Relaxed structures: LiFeP

Films of LiFeP with (100) faces were cut to different thicknesses. Each has the bulk's composition, and bare surfaces. The in-plane lattice was held at the bulk's, and all atoms relaxed.

The (100) surface of LiFeP (P4/nmm), 3.7 Å film, relaxed in PBEsol (VASP) (doubtful):
6
Lattice="3.6484 0 0 0 5.8271 0 0 0 14.83" pbc="T T F"
Li 1.824 2.036 6.444
Fe 0 5.659 6.581
P 1.824 4.569 6.654
Fe 1.824 0.168 8.249
P 0 1.258 8.176
Li 0 3.791 8.386

The (100) surface of LiFeP (P4/nmm), 5.5 Å film, relaxed in PBEsol (VASP) (doubtful):
9
Lattice="3.6484 0 0 0 5.8271 0 0 0 16.6599" pbc="T T F"
Li 1.824 2.061 6.533
P 1.824 4.653 6.478
Fe 0 5.74 6.604
P 0 1.248 8.33
Li 0 3.801 8.33
Fe 1.824 5.812 8.33
Li 1.824 2.061 10.127
Fe 0 5.74 10.056
P 1.824 4.653 10.182

The (100) surface of LiFeP (P4/nmm), 7.3 Å film, relaxed in PBEsol (VASP) (doubtful):
12
Lattice="3.6484 0 0 0 5.8271 0 0 0 18.4899" pbc="T T F"
Li 1.824 1.986 6.5
P 1.824 4.578 6.523
Fe 0 5.654 6.564
P 0 1.176 8.267
Fe 1.824 5.78 8.337
Li 0 3.782 8.38
Li 1.824 2.046 10.11
Fe 0 0.047 10.153
P 1.824 4.651 10.223
Fe 1.824 0.173 11.926
P 0 1.249 11.966
Li 0 3.841 11.99

The (100) surface of LiFeP (P4/nmm), 9.1 Å film, relaxed in PBEsol (VASP) (doubtful):
15
Lattice="3.6484 0 0 0 5.8271 0 0 0 20.3199" pbc="T T F"
Li 1.824 2.054 6.52
P 1.824 4.644 6.504
Fe 0 5.724 6.58
P 0 1.222 8.31
Fe 1.824 5.824 8.331
Li 0 3.814 8.365
Fe 0 0.028 10.16
Li 1.824 2.017 10.16
P 1.824 4.64 10.16
P 0 1.222 12.01
Li 0 3.814 11.955
Fe 1.824 5.824 11.989
Fe 0 5.724 13.739
Li 1.824 2.054 13.8
P 1.824 4.644 13.816
